Relaxed structures: MnPtSn

In MnPtSn, a fraction x of the Pt atoms was replaced by Ir. Every composition used one cell of 12 atoms with 4 of these sites, and the atoms and the lattice relaxed.

MnPtSn (F-43m), spin-polarized, relaxed in TM (VASP):
{"group": "F-43m", "cell": {"a": 6.137}, "sites": [["Mn", "4a", 0, 0, 0], ["Pt", "4d", 0.25, 0.25, 0.75], ["Sn", "4b", 0, 0, 0.5]]}

Mn4IrPt3Sn4 (P-43m), spin-polarized, relaxed in PBEsol (our DFT code):
{"group": "P-43m", "cell": {"a": 6.107}, "sites": [["Ir", "1b", 0.5, 0.5, 0.5], ["Mn", "4e", 0.2529, 0.2529, 0.7471], ["Pt", "3d", 0, 0, 0.5], ["Sn", "4e", 0.2516, 0.2516, 0.2516]]}

Mn4IrPt3Sn4 (P-43m), spin-polarized, relaxed in TM (VASP):
{"group": "P-43m", "cell": {"a": 6.127}, "sites": [["Ir", "1b", 0.5, 0.5, 0.5], ["Mn", "4e", 0.2501, 0.2501, 0.7499], ["Pt", "3d", 0, 0, 0.5], ["Sn", "4e", 0.2527, 0.2527, 0.2527]]}

Mn2IrPtSn2 (P-4m2), spin-polarized, relaxed in r2SCAN (our DFT code):
{"group": "P-4m2", "cell": {"a": 4.364, "c": 6.207}, "sites": [["Ir", "1b", 0.5, 0.5, 0], ["Mn", "2g", 0, 0.5, 0.2474], ["Pt", "1d", 0, 0, 0.5], ["Sn", "2g", 0, 0.5, 0.7563]]}

Mn2IrPtSn2 (P-4m2), spin-polarized, relaxed in PBEsol (our DFT code):
{"group": "P-4m2", "cell": {"a": 4.303, "c": 6.105}, "sites": [["Ir", "1b", 0.5, 0.5, 0], ["Mn", "2g", 0, 0.5, 0.2432], ["Pt", "1d", 0, 0, 0.5], ["Sn", "2g", 0, 0.5, 0.7529]]}

Mn2IrPtSn2 (P-4m2), spin-polarized, relaxed in r2SCAN+rVV10 (VASP):
{"group": "P-4m2", "cell": {"a": 4.346, "c": 6.186}, "sites": [["Ir", "1b", 0.5, 0.5, 0], ["Mn", "2g", 0, 0.5, 0.2474], ["Pt", "1d", 0, 0, 0.5], ["Sn", "2g", 0, 0.5, 0.7559]]}

Mn2IrPtSn2 (P-4m2), spin-polarized, relaxed in TM (VASP):
{"group": "P-4m2", "cell": {"a": 4.31, "c": 6.15}, "sites": [["Ir", "1b", 0.5, 0.5, 0], ["Mn", "2g", 0, 0.5, 0.2377], ["Pt", "1d", 0, 0, 0.5], ["Sn", "2g", 0, 0.5, 0.7535]]}

Mn2IrPtSn2 (P-4m2), spin-polarized, relaxed in HSE06 (our DFT code):
{"group": "P-4m2", "cell": {"a": 4.399, "c": 6.222}, "sites": [["Ir", "1b", 0.5, 0.5, 0], ["Mn", "2g", 0, 0.5, 0.25], ["Pt", "1d", 0, 0, 0.5], ["Sn", "2g", 0, 0.5, 0.759]]}

Mn4Ir3PtSn4 (P-43m), spin-polarized, not the ground state, relaxed in PBEsol (our DFT code):
{"group": "P-43m", "cell": {"a": 6.078}, "sites": [["Ir", "3d", 0, 0, 0.5], ["Mn", "4e", 0.2462, 0.2462, 0.7538], ["Pt", "1b", 0.5, 0.5, 0.5], ["Sn", "4e", 0.2487, 0.2487, 0.2487]]}

Mn4Ir3PtSn4 (P-43m), spin-polarized, not the ground state, relaxed in TM (VASP):
{"group": "P-43m", "cell": {"a": 6.102}, "sites": [["Ir", "3d", 0, 0, 0.5], ["Mn", "4e", 0.2495, 0.2495, 0.7505], ["Pt", "1b", 0.5, 0.5, 0.5], ["Sn", "4e", 0.2474, 0.2474, 0.2474]]}

MnIrSn (F-43m), spin-polarized, relaxed in r2SCAN (our DFT code):
{"group": "F-43m", "cell": {"a": 6.152}, "sites": [["Ir", "4d", 0.25, 0.25, 0.75], ["Mn", "4a", 0, 0, 0], ["Sn", "4b", 0, 0, 0.5]]}

MnIrSn (F-43m), spin-polarized, relaxed in PBEsol (our DFT code):
{"group": "F-43m", "cell": {"a": 6.065}, "sites": [["Ir", "4d", 0.25, 0.25, 0.75], ["Mn", "4a", 0, 0, 0], ["Sn", "4b", 0, 0, 0.5]]}

MnIrSn (F-43m), spin-polarized, relaxed in r2SCAN+rVV10 (VASP):
{"group": "F-43m", "cell": {"a": 6.132}, "sites": [["Ir", "4d", 0.25, 0.25, 0.75], ["Mn", "4a", 0, 0, 0], ["Sn", "4b", 0, 0, 0.5]]}

MnIrSn (F-43m), spin-polarized, relaxed in TM (VASP):
{"group": "F-43m", "cell": {"a": 6.086}, "sites": [["Ir", "4d", 0.25, 0.25, 0.75], ["Mn", "4a", 0, 0, 0], ["Sn", "4b", 0, 0, 0.5]]}

MnIrSn (F-43m), spin-polarized, relaxed in HSE06 (our DFT code):
{"group": "F-43m", "cell": {"a": 6.183}, "sites": [["Ir", "4d", 0.25, 0.25, 0.75], ["Mn", "4a", 0, 0, 0], ["Sn", "4b", 0, 0, 0.5]]}
